Relaxed structures: NbMo3Se8

One point defect at a time was put into NbMo3Se8: Se vacancy (site 4 of 4); Mo vacancy (site 1 of 2). The perfect cell has 36 atoms. Its lattice was held, and the atoms relaxed.

A neutral Se vacancy (site 4 of 4) in NbMo3Se8 (P-6m2), 36-atom cell, relaxed in r2SCAN+D3(BJ) (VASP):
{"group": "P31m", "cell": {"a": 5.787, "c": 25.859}, "sites": [["Mo", "1a", 0, 0, 0.2505], ["Mo", "1a", 0, 0, 0.7488], ["Mo", "2b", "1/3", "2/3", 0.2506], ["Mo", "2b", "1/3", "2/3", 0.7487], ["Mo", "3c", 0, 0.3374, 0.5007], ["Nb", "3c", 0, 0.3333, 0.9997], ["Se", "1a", 0, 0, 0.0655], ["Se", "1a", 0, 0, 0.4402], ["Se", "1a", 0, 0, 0.9339], ["Se", "2b", "1/3", "2/3", 0.0655], ["Se", "2b", "1/3", "2/3", 0.4366], ["Se", "2b", "1/3", "2/3", 0.5646], ["Se", "2b", "1/3", "2/3", 0.9339], ["Se", "3c", 0, 0.333, 0.3141], ["Se", "3c", 0, 0.333, 0.6852], ["Se", "3c", 0, 0.3334, 0.8123], ["Se", "3c", 0, 0.3335, 0.187]]}

A neutral Se vacancy (site 4 of 4) in NbMo3Se8 (P-6m2), 36-atom cell, relaxed in rev-vdW-DF2 (VASP):
{"group": "P31m", "cell": {"a": 5.784, "c": 25.88}, "sites": [["Mo", "1a", 0, 0, 0.2505], ["Mo", "1a", 0, 0, 0.749], ["Mo", "2b", "1/3", "2/3", 0.2506], ["Mo", "2b", "1/3", "2/3", 0.7489], ["Mo", "3c", 0, 0.337, 0.5005], ["Nb", "3c", 0, 0.3333, 0.9998], ["Se", "1a", 0, 0, 0.0663], ["Se", "1a", 0, 0, 0.4389], ["Se", "1a", 0, 0, 0.9332], ["Se", "2b", "1/3", "2/3", 0.0663], ["Se", "2b", "1/3", "2/3", 0.4358], ["Se", "2b", "1/3", "2/3", 0.5651], ["Se", "2b", "1/3", "2/3", 0.9332], ["Se", "3c", 0, 0.3329, 0.3148], ["Se", "3c", 0, 0.3331, 0.6847], ["Se", "3c", 0, 0.3334, 0.8133], ["Se", "3c", 0, 0.3335, 0.1862]]}

A neutral Mo vacancy (site 1 of 2) in NbMo3Se8 (P-6m2), 36-atom cell, relaxed in r2SCAN+D3(BJ) (VASP):
{"group": "P31m", "cell": {"a": 5.787, "c": 25.859}, "sites": [["Mo", "1a", 0, 0, 0.25], ["Mo", "2b", "1/3", "2/3", 0.25], ["Mo", "2b", "1/3", "2/3", 0.7509], ["Mo", "3c", 0, 0.3336, 0.5011], ["Nb", "3c", 0, 0.3337, 0.9985], ["Se", "1a", 0, 0, 0.0644], ["Se", "1a", 0, 0, 0.4376], ["Se", "1a", 0, 0, 0.5648], ["Se", "1a", 0, 0, 0.9328], ["Se", "2b", "1/3", "2/3", 0.0645], ["Se", "2b", "1/3", "2/3", 0.4375], ["Se", "2b", "1/3", "2/3", 0.5648], ["Se", "2b", "1/3", "2/3", 0.9326], ["Se", "3c", 0, 0.3333, 0.3136], ["Se", "3c", 0, 0.3333, 0.1864], ["Se", "3c", 0, 0.3421, 0.8134], ["Se", "3c", 0, 0.3468, 0.6869]]}

A neutral Mo vacancy (site 1 of 2) in NbMo3Se8 (P-6m2), 36-atom cell, relaxed in rev-vdW-DF2 (VASP):
{"group": "P31m", "cell": {"a": 5.784, "c": 25.88}, "sites": [["Mo", "1a", 0, 0, 0.2499], ["Mo", "2b", "1/3", "2/3", 0.2499], ["Mo", "2b", "1/3", "2/3", 0.7509], ["Mo", "3c", 0, 0.3337, 0.5016], ["Nb", "3c", 0, 0.3338, 0.9979], ["Se", "1a", 0, 0, 0.0646], ["Se", "1a", 0, 0, 0.4373], ["Se", "1a", 0, 0, 0.5658], ["Se", "1a", 0, 0, 0.9317], ["Se", "2b", "1/3", "2/3", 0.0648], ["Se", "2b", "1/3", "2/3", 0.4372], ["Se", "2b", "1/3", "2/3", 0.566], ["Se", "2b", "1/3", "2/3", 0.9313], ["Se", "3c", 0, 0.3333, 0.3142], ["Se", "3c", 0, 0.3333, 0.1855], ["Se", "3c", 0, 0.3372, 0.8141], ["Se", "3c", 0, 0.3377, 0.6868]]}
